Relaxed structures: Ru2Ni

The amount of Co in Ru2Ni was varied, by putting it in place of one Ru atom in cells of 27, 12 and 6 atoms. In each cell the atoms and the lattice relaxed.

Co substituting for Ru in Ru2Ni (P-3m1), 5.56% Co, spin-polarized, relaxed in PBEsol (VASP):
{"group": "R3m", "cell": {"a": 7.857, "c": 18.848}, "sites": [["Co", "3a", 0, 0, 0.057], ["Ni", "9b", 0.2198, 0.1099, 0.9458], ["Ni", "9b", 0.2218, 0.4435, 0.2771], ["Ni", "9b", 0.2219, 0.4438, 0.9443], ["Ru", "3a", 0, 0, 0.3889], ["Ru", "3a", 0, 0, 0.7222], ["Ru", "9b", 0.1098, 0.5549, 0.1671], ["Ru", "9b", 0.11, 0.22, 0.1658], ["Ru", "9b", 0.1108, 0.2217, 0.8336], ["Ru", "18c", 0.0007, 0.3323, 0.0552]]}

Co substituting for Ru in Ru2Ni (P-3m1), 12.5% Co, relaxed in PBEsol (VASP):
{"group": "P3m1", "cell": {"a": 5.209, "c": 6.265}, "sites": [["Co", "1a", 0, 0, 0.8364], ["Ni", "1c", "2/3", "1/3", 0.4958], ["Ni", "3d", 0.1656, 0.3311, 0.5031], ["Ru", "1b", "1/3", "2/3", 0.1716], ["Ru", "3d", 0.3311, 0.1656, 0.1637], ["Ru", "3d", 0.5005, 0.0011, 0.832]]}

Co substituting for Ru in Ru2Ni (P-3m1), 25% Co, spin-polarized, relaxed in PBEsol (VASP):
6
Lattice="2.5999 0 0 -1.2999 2.2516 0 0 0 12.393" pbc="T T T"
Ru 0 1.501 1.086
Ni 0 0 3.187
Co 1.3 0.751 5.143
Ru 0 1.501 7.16
Ni 0 0 9.247
Ru 1.3 0.751 11.356
